Crystal record: Mg2SnSe3 (Immm)

This crystal was derived from Mg2SnS3 (Immm; itself made from MgS by substitution) by replacing S by Se.

Method
Structure relaxed by PBEsol in our DFT code. Also run on that structure: the hybrid HSE06 (VASP). Relaxed separately: the machine-learned potential MACE-MPA-0+D3(BJ) and r2SCAN (our DFT code).

Computing times, on virtual CPUs of a shared Intel Xeon (Granite Rapids) server
Method | k-points | One run
PBEsol (our DFT code) | 7×7×7 | 72 s on 1 CPU
r2SCAN (our DFT code) | 7×7×7 | 1.8 min on 1 CPU
HSE06 (VASP) | 4×4×4 | not given
MACE-MPA-0+D3(BJ) | n/a | under 1 s on 1 CPU
One run is the wall time to compute the 6-atom cell from scratch, at fixed geometry with those k-points, plus any analysis of its bands, orbitals and charges, which differs between methods.

The HSE06 k-mesh misses a band edge, which was reached by a step of 0.20 eV along the PBEsol bands. In PBEsol, the conduction edge lies off the points of symmetry and was only roughly located, which at times puts the electron mass 10% or more off. In PBEsol, the valence edge lies off the points of symmetry and was only roughly located, which at times puts the hole mass 10% or more off.

Structure
The crystal is orthorhombic (Immm). Its primitive cell in extended XYZ format, in Å:
6
Lattice="-3.9644 0 0 0 5.7173 0 -1.9822 -2.8587 -5.9889" pbc="T T T"
Mg -3.964 0 -1.98
Mg -1.982 2.859 -4.009
Se -1.982 0 -3.821
Se -3.964 2.859 -2.168
Se -1.982 0 0
Sn -1.982 2.859 0

Mg has 6 Se at 2.70 to 2.86 Å; Sn has 6 Se at 2.86 to 2.94 Å.

Properties
Band gap (eV): PBEsol gives 0.55, HSE06 gives 1.03, r2SCAN gives 0.96
Formation energy (eV/atom): PBEsol gives −0.937, MACE-MPA-0+D3(BJ) gives −0.982, r2SCAN gives −1.046
Volume per atom (Å³): PBEsol gives 22.62, MACE-MPA-0+D3(BJ) gives 22.53, r2SCAN gives 23.10
Bulk modulus (GPa): PBEsol gives 60, MACE-MPA-0+D3(BJ) gives 61, r2SCAN gives 60
Harmonic-mean electron mass (m_e): PBEsol gives 0.312, r2SCAN gives 0.339
Harmonic-mean hole mass (m_e): PBEsol gives 0.21, r2SCAN gives 0.22

In PBEsol the gap is indirect; the valence edge is mainly Se p and Sn s; the conduction edge is mainly Mg s and Sn p.

Stability
At 0 K, PBEsol finds no imaginary vibration at the zone centre.